Relaxed structures: RuSi

In RuSi, every Ru atom was replaced by Fe or Os. Each began in the structure of RuSi, and the atoms and the lattice relaxed within its symmetry.

OsSi (P213), relaxed in PBE (VASP):
{"group": "P2_13", "cell": {"a": 4.793}, "sites": [["Os", "4a", 0.1231, 0.1231, 0.1231], ["Si", "4a", 0.1645, 0.3355, 0.6645]]}

FeSi (P213), held on the lattice of RuSi, spin-polarized, relaxed in PBE (VASP):
{"group": "P2_13", "cell": {"a": 4.735}, "sites": [["Fe", "4a", 0.1267, 0.1267, 0.1267], ["Si", "4a", 0.1599, 0.3401, 0.6599]]}
